Relaxed structures: Zr3N4

In Zr3N4, one Zr atom in 12 was replaced by Mg, Sn or Pb. All runs used one cell of 28 atoms, in which the atoms and the lattice relaxed.

Zr3N4 (I-43d), relaxed in r2SCAN+rVV10+SOC (our DFT code):
{"group": "I-43d", "cell": {"a": 6.757}, "sites": [["N", "16c", 0.0661, 0.0661, 0.0661], ["Zr", "12a", 0, 0.25, 0.375]]}

Zr3N4 (I-43d), relaxed in HISS (our DFT code):
{"group": "I-43d", "cell": {"a": 6.728}, "sites": [["N", "16c", 0.065, 0.065, 0.065], ["Zr", "12a", 0, 0.25, 0.375]]}

Mg substituting for Zr in Zr3N4 (I-43d), 1 in 12, relaxed in r2SCAN (our DFT code):
{"group": "P-4", "cell": {"a": 6.741, "c": 6.785}, "sites": [["Mg", "1d", 0.5, 0.5, 0.5], ["N", "4h", 0.0643, 0.3163, 0.9366], ["N", "4h", 0.0685, 0.1839, 0.3072], ["N", "4h", 0.1826, 0.5675, 0.5513], ["N", "4h", 0.3119, 0.5701, 0.1804], ["Zr", "1a", 0, 0, 0], ["Zr", "2g", 0, 0.5, 0.243], ["Zr", "4h", 0.1336, 0.2538, 0.6199], ["Zr", "4h", 0.2536, 0.6225, 0.8658]]}

Mg substituting for Zr in Zr3N4 (I-43d), 1 in 12, relaxed in PBEsol (our DFT code):
{"group": "P-4", "cell": {"a": 6.679, "c": 6.728}, "sites": [["Mg", "1d", 0.5, 0.5, 0.5], ["N", "4h", 0.0682, 0.3199, 0.941], ["N", "4h", 0.072, 0.1794, 0.304], ["N", "4h", 0.1784, 0.5707, 0.5486], ["N", "4h", 0.315, 0.5735, 0.1841], ["Zr", "1a", 0, 0, 0], ["Zr", "2g", 0, 0.5, 0.2444], ["Zr", "4h", 0.1316, 0.2533, 0.6209], ["Zr", "4h", 0.2536, 0.6227, 0.8665]]}

Mg substituting for Zr in Zr3N4 (I-43d), 1 in 12, relaxed in r2SCAN+rVV10+SOC (our DFT code):
{"group": "P-4", "cell": {"a": 6.725, "c": 6.769}, "sites": [["Mg", "1d", 0.5, 0.5, 0.5], ["N", "4h", 0.0653, 0.3172, 0.9377], ["N", "4h", 0.0693, 0.1828, 0.3065], ["N", "4h", 0.1819, 0.5681, 0.5506], ["N", "4h", 0.3127, 0.5709, 0.1814], ["Zr", "1a", 0, 0, 0], ["Zr", "2g", 0, 0.5, 0.2433], ["Zr", "4h", 0.1332, 0.2537, 0.6201], ["Zr", "4h", 0.2537, 0.6225, 0.8659]]}

Mg substituting for Zr in Zr3N4 (I-43d), 1 in 12, relaxed in HSE06 (VASP):
{"group": "P-4", "cell": {"a": 6.704, "c": 6.755}, "sites": [["Mg", "1d", 0.5, 0.5, 0.5], ["N", "4h", 0.0657, 0.3178, 0.9375], ["N", "4h", 0.0692, 0.1827, 0.3056], ["N", "4h", 0.1815, 0.5684, 0.5505], ["N", "4h", 0.3126, 0.5722, 0.1807], ["Zr", "1a", 0, 0, 0], ["Zr", "2g", 0, 0.5, 0.2424], ["Zr", "4h", 0.1326, 0.254, 0.6191], ["Zr", "4h", 0.2539, 0.6216, 0.8649]]}

Sn substituting for Zr in Zr3N4 (I-43d), 1 in 12, relaxed in r2SCAN (our DFT code):
{"group": "P-4", "cell": {"a": 6.785, "c": 6.829}, "sites": [["N", "4h", 0.0603, 0.3119, 0.9344], ["N", "4h", 0.0657, 0.1876, 0.3123], ["N", "4h", 0.1889, 0.5565, 0.5556], ["N", "4h", 0.3086, 0.5647, 0.1792], ["Sn", "1d", 0.5, 0.5, 0.5], ["Zr", "1a", 0, 0, 0], ["Zr", "2g", 0, 0.5, 0.2469], ["Zr", "4h", 0.1284, 0.2468, 0.6256], ["Zr", "4h", 0.2506, 0.6232, 0.872]]}

Sn substituting for Zr in Zr3N4 (I-43d), 1 in 12, relaxed in PBEsol (our DFT code):
{"group": "P-4", "cell": {"a": 6.708, "c": 6.757}, "sites": [["N", "4h", 0.0667, 0.3179, 0.9416], ["N", "4h", 0.0716, 0.1813, 0.3062], ["N", "4h", 0.1812, 0.5626, 0.5501], ["N", "4h", 0.3143, 0.5707, 0.1849], ["Sn", "1d", 0.5, 0.5, 0.5], ["Zr", "1a", 0, 0, 0], ["Zr", "2g", 0, 0.5, 0.2465], ["Zr", "4h", 0.1272, 0.2473, 0.6257], ["Zr", "4h", 0.2503, 0.6236, 0.8726]]}

Sn substituting for Zr in Zr3N4 (I-43d), 1 in 12, relaxed in r2SCAN+rVV10+SOC (our DFT code):
{"group": "P-4", "cell": {"a": 6.762, "c": 6.807}, "sites": [["N", "4h", 0.062, 0.3136, 0.9364], ["N", "4h", 0.0673, 0.186, 0.3107], ["N", "4h", 0.1872, 0.5582, 0.554], ["N", "4h", 0.3104, 0.5664, 0.1809], ["Sn", "1d", 0.5, 0.5, 0.5], ["Zr", "1a", 0, 0, 0], ["Zr", "2g", 0, 0.5, 0.2467], ["Zr", "4h", 0.1282, 0.247, 0.6256], ["Zr", "4h", 0.2506, 0.6233, 0.8722]]}

Sn substituting for Zr in Zr3N4 (I-43d), 1 in 12, relaxed in HISS (our DFT code):
{"group": "P-4", "cell": {"a": 6.733, "c": 6.779}, "sites": [["N", "4h", 0.0609, 0.3123, 0.9347], ["N", "4h", 0.0659, 0.1877, 0.3121], ["N", "4h", 0.1903, 0.557, 0.5555], ["N", "4h", 0.3091, 0.5652, 0.1797], ["Sn", "1d", 0.5, 0.5, 0.5], ["Zr", "1a", 0, 0, 0], ["Zr", "2g", 0, 0.5, 0.2459], ["Zr", "4h", 0.1297, 0.2472, 0.6252], ["Zr", "4h", 0.2507, 0.6232, 0.872]]}

Sn substituting for Zr in Zr3N4 (I-43d), 1 in 12, relaxed in HSE06 (VASP):
{"group": "P-4", "cell": {"a": 6.743, "c": 6.788}, "sites": [["N", "4h", 0.0623, 0.3137, 0.9365], ["N", "4h", 0.0673, 0.1859, 0.3105], ["N", "4h", 0.1872, 0.5584, 0.5541], ["N", "4h", 0.3104, 0.5666, 0.181], ["Sn", "1d", 0.5, 0.5, 0.5], ["Zr", "1a", 0, 0, 0], ["Zr", "2g", 0, 0.5, 0.2463], ["Zr", "4h", 0.1287, 0.2471, 0.6254], ["Zr", "4h", 0.2505, 0.6233, 0.8722]]}

Pb substituting for Zr in Zr3N4 (I-43d), 1 in 12, relaxed in r2SCAN (our DFT code):
{"group": "P-4", "cell": {"a": 6.818, "c": 6.845}, "sites": [["N", "4h", 0.0593, 0.3105, 0.9345], ["N", "4h", 0.066, 0.1868, 0.3121], ["N", "4h", 0.1774, 0.5575, 0.5574], ["N", "4h", 0.3054, 0.5644, 0.1764], ["Pb", "1d", 0.5, 0.5, 0.5], ["Zr", "1a", 0, 0, 0], ["Zr", "2g", 0, 0.5, 0.2486], ["Zr", "4h", 0.1255, 0.2452, 0.6273], ["Zr", "4h", 0.2495, 0.6247, 0.8727]]}

Pb substituting for Zr in Zr3N4 (I-43d), 1 in 12, relaxed in PBEsol (our DFT code):
{"group": "P-4", "cell": {"a": 6.739, "c": 6.773}, "sites": [["N", "4h", 0.0657, 0.3171, 0.9414], ["N", "4h", 0.0722, 0.1807, 0.3058], ["N", "4h", 0.1702, 0.5634, 0.5515], ["N", "4h", 0.3113, 0.5712, 0.1816], ["Pb", "1d", 0.5, 0.5, 0.5], ["Zr", "1a", 0, 0, 0], ["Zr", "2g", 0, 0.5, 0.2468], ["Zr", "4h", 0.1258, 0.2455, 0.6272], ["Zr", "4h", 0.2493, 0.6243, 0.8726]]}

Pb substituting for Zr in Zr3N4 (I-43d), 1 in 12, relaxed in r2SCAN+rVV10+SOC (our DFT code):
{"group": "P-4", "cell": {"a": 6.794, "c": 6.823}, "sites": [["N", "4h", 0.0609, 0.3123, 0.9361], ["N", "4h", 0.0676, 0.1854, 0.3106], ["N", "4h", 0.1763, 0.5589, 0.5556], ["N", "4h", 0.307, 0.5663, 0.1777], ["Pb", "1d", 0.5, 0.5, 0.5], ["Zr", "1a", 0, 0, 0], ["Zr", "2g", 0, 0.5, 0.2478], ["Zr", "4h", 0.1261, 0.2454, 0.6271], ["Zr", "4h", 0.2497, 0.6245, 0.8724]]}

Pb substituting for Zr in Zr3N4 (I-43d), 1 in 12, relaxed in HISS (our DFT code):
{"group": "P-4", "cell": {"a": 6.761, "c": 6.799}, "sites": [["N", "4h", 0.0599, 0.311, 0.9345], ["N", "4h", 0.0659, 0.1871, 0.3123], ["N", "4h", 0.1811, 0.5578, 0.5572], ["N", "4h", 0.3061, 0.5649, 0.1769], ["Pb", "1d", 0.5, 0.5, 0.5], ["Zr", "1a", 0, 0, 0], ["Zr", "2g", 0, 0.5, 0.2473], ["Zr", "4h", 0.1267, 0.2459, 0.6267], ["Zr", "4h", 0.2499, 0.6243, 0.8727]]}

Pb substituting for Zr in Zr3N4 (I-43d), 1 in 12, relaxed in HSE06 (VASP):
{"group": "P-4", "cell": {"a": 6.774, "c": 6.808}, "sites": [["N", "4h", 0.0611, 0.3122, 0.9361], ["N", "4h", 0.0674, 0.1854, 0.3107], ["N", "4h", 0.1774, 0.559, 0.5559], ["N", "4h", 0.3071, 0.5661, 0.1779], ["Pb", "1d", 0.5, 0.5, 0.5], ["Zr", "1a", 0, 0, 0], ["Zr", "2g", 0, 0.5, 0.2477], ["Zr", "4h", 0.126, 0.2456, 0.627], ["Zr", "4h", 0.2495, 0.6244, 0.8728]]}
